Crystal record: YCu3Sb2 (P-3m1)

This crystal was derived from YCu3P2 (P-3m1) by replacing P by Sb.

How was it computed?
Structure relaxed by r2SCAN in our DFT code. Relaxed separately: the hybrid HSE06 (our DFT code), PBEsol (our DFT code) and the machine-learned potential PET-OMAD-S.

Computing times, on virtual CPUs of a shared AMD EPYC server
Method | k-points | One run
r2SCAN (our DFT code) | 11×11×6 | 54 s on 1 CPU
r2SCAN (VASP) | 11×11×6 | not given
PBEsol (our DFT code) | 11×11×6 | 29 s on 1 CPU
revTPSS (VASP) | 11×11×6 | not given
HSE06 (our DFT code) | 9×9×5 | 36 s on 6 CPUs
PET-OMAD-S | n/a | under 1 s on 1 CPU
One run is the wall time to compute the 6-atom cell from scratch, at fixed geometry with those k-points, plus any analysis of its bands, orbitals and charges, which differs between methods.

A machine-learned potential finds that this structure, once disturbed, distorts and gains at least 25 meV per atom. HSE06 tends to make a metal's bands too wide and its moments too large, so a GGA is often nearer to measurement. The density of states is a broadened average over interpolated bands, and can be 20% or more from the value at the Fermi level itself.

Where are the atoms?
The crystal is trigonal (P-3m1). Its primitive cell in POSCAR format:
YCu3Sb2
1.0
4.2988 0 0
-2.1494 3.7229 0
0 0 7.1473
Sb Cu Y
2 3 1
Direct
0.3333 0.6667 0.746
0.6667 0.3333 0.254
0 0 0.5
0.3333 0.6667 0.3696
0.6667 0.3333 0.6304
0 0 0

What does the calculation predict?
Method | Formation energy (eV/atom) | Volume per atom (Å³) | Density of states at E_F (states/eV per atom) | Highest phonon at Γ (cm⁻¹)
r2SCAN | −0.368 | 19.06 | 0.09 | 176
HSE06 | −0.474 | 19.29 | 0.07 | 176
PBEsol | −0.327 | 18.42 | 0.12 | 191
PET-OMAD-S | −0.328 | 18.35 | n/a | 187

It has no band gap in r2SCAN. It has none in HSE06 either. rMS-RPBEl in the program VASP has no result, as its relaxation didn't settle in 14 steps. MS0 in the program VASP has no result, as its relaxation didn't settle in 14 steps.

What is known of its stability?
At 0 K, r2SCAN finds no imaginary vibration at the zone centre, though PBEsol finds it unstable against strain.